Monoclinic Sb2AsO2 from first principles

This crystal was built from Sb2AsS2 (C2/m) by replacing S by O.

VASP relaxed the cell in r2SCAN+D3(BJ), with PBE PAW potentials (O, As, Sb), a 520 eV cutoff, Gaussian smearing of 0.1 eV. That geometry also served for the hybrid HSE06+D3(BJ) (VASP). A copy was also relaxed with rev-vdW-DF2 (VASP).

Computing times, on virtual CPUs of a shared Intel Xeon server
Method | k-points | One run
r2SCAN+D3(BJ) (VASP) | 10×10×3 | 3.7 min on 6 CPUs
rev-vdW-DF2 (VASP) | 10×10×3 | 3.2 min on 8 CPUs
HSE06+D3(BJ) (VASP) | 10×10×4 | 2.5 h on 16 CPUs
One run is the wall time to compute the 10-atom cell from scratch, at fixed geometry with those k-points, plus any analysis of its bands, orbitals and charges, which differs between methods. HSE06+D3(BJ) (VASP) takes its exact exchange from every second k-point along each axis.

A machine-learned potential finds that this structure, once disturbed, distorts and gains at least 22 meV per atom. Spin-orbit coupling is left out of the properties listed below, though the crystal holds Sb. The density of states is a broadened average over interpolated bands, and can be 20% or more from the value at the Fermi level itself.

The crystal is monoclinic, C2/m (No. 12), with a = 11.293 Å, b = 3.576 Å, c = 11.133 Å, β = 117.2°. Its sites are O 4i (0.3962, 0, 0.2237), 4i (0.6955, 0, 0.0491); As 4i (0.1080, 0, 0.5015); Sb 4i (0.2702, 0, 0.3084), 4i (0.8877, 0, 0.0952).

Property | Method and value
Band gap (eV) | r2SCAN+D3(BJ) gives 0.43, HSE06+D3(BJ) gives 0.78, rev-vdW-DF2 gives 0.00
Formation energy (eV/atom) | r2SCAN+D3(BJ) gives −0.832, rev-vdW-DF2 gives −0.838
Volume per atom (Å³) | r2SCAN+D3(BJ) gives 20.00, rev-vdW-DF2 gives 19.92
Density of states at E_F (states/eV per atom) | rev-vdW-DF2 gives 0.04

In r2SCAN+D3(BJ) the gap is nearly direct; the valence edge is mainly As p and Sb p.